Relaxed structures: InGaAs2

In InGaAs2, every As atom was replaced by P or Sb. Each began in the structure of InGaAs2, and the atoms and the lattice relaxed within its symmetry.

InGaAs2 (R3m), relaxed in WC (GPAW):
{"group": "R3m", "cell": {"a": 4.161, "c": 20.435}, "sites": [["As", "3a", 0, 0, 0.5048], ["As", "3a", 0, 0, 0.9957], ["Ga", "3a", 0, 0, 0.6251], ["In", "3a", 0, 0, 0.1244]]}

InGaAs2 (R3m), relaxed in LDA (SIESTA):
{"group": "R3m", "cell": {"a": 4.141, "c": 20.342}, "sites": [["As", "3a", 0, 0, 0.0046], ["As", "3a", 0, 0, 0.4949], ["Ga", "3a", 0, 0, 0.3749], ["In", "3a", 0, 0, 0.8757]]}

InGaP2 (R3m), relaxed in WC (GPAW):
{"group": "R3m", "cell": {"a": 4.012, "c": 19.714}, "sites": [["Ga", "3a", 0, 0, 0.625], ["In", "3a", 0, 0, 0.1244], ["P", "3a", 0, 0, 0.5049], ["P", "3a", 0, 0, 0.9956]]}

InGaP2 (R3m), relaxed in LDA (SIESTA):
{"group": "R3m", "cell": {"a": 3.986, "c": 19.607}, "sites": [["Ga", "3a", 0, 0, 0.625], ["In", "3a", 0, 0, 0.1243], ["P", "3a", 0, 0, 0.5055], ["P", "3a", 0, 0, 0.9952]]}

InGaSb2 (R3m), relaxed in WC (GPAW):
{"group": "R3m", "cell": {"a": 4.459, "c": 21.883}, "sites": [["Ga", "3a", 0, 0, 0.6253], ["In", "3a", 0, 0, 0.1243], ["Sb", "3a", 0, 0, 0.5044], ["Sb", "3a", 0, 0, 0.996]]}

InGaSb2 (R3m), relaxed in LDA (SIESTA):
{"group": "R3m", "cell": {"a": 4.444, "c": 21.816}, "sites": [["Ga", "3a", 0, 0, 0.3747], ["In", "3a", 0, 0, 0.8757], ["Sb", "3a", 0, 0, 0.0041], ["Sb", "3a", 0, 0, 0.4955]]}

InGaP2 (R3m), held on the lattice of InGaAs2, relaxed in r2SCAN (VASP):
{"group": "R3m", "cell": {"a": 4.165, "c": 20.466}, "sites": [["Ga", "3a", 0, 0, 0.6241], ["In", "3a", 0, 0, 0.1252], ["P", "3a", 0, 0, 0.5052], ["P", "3a", 0, 0, 0.9956]]}

InGaP2 (R3m), held on the lattice of InGaAs2, relaxed in WC (GPAW):
{"group": "R3m", "cell": {"a": 4.161, "c": 20.435}, "sites": [["Ga", "3a", 0, 0, 0.6244], ["In", "3a", 0, 0, 0.1251], ["P", "3a", 0, 0, 0.5046], ["P", "3a", 0, 0, 0.9959]]}

InGaP2 (R3m), held on the lattice of InGaAs2, relaxed in LDA (SIESTA):
{"group": "R3m", "cell": {"a": 4.141, "c": 20.342}, "sites": [["Ga", "3a", 0, 0, 0.3756], ["In", "3a", 0, 0, 0.875], ["P", "3a", 0, 0, 0.0044], ["P", "3a", 0, 0, 0.495]]}
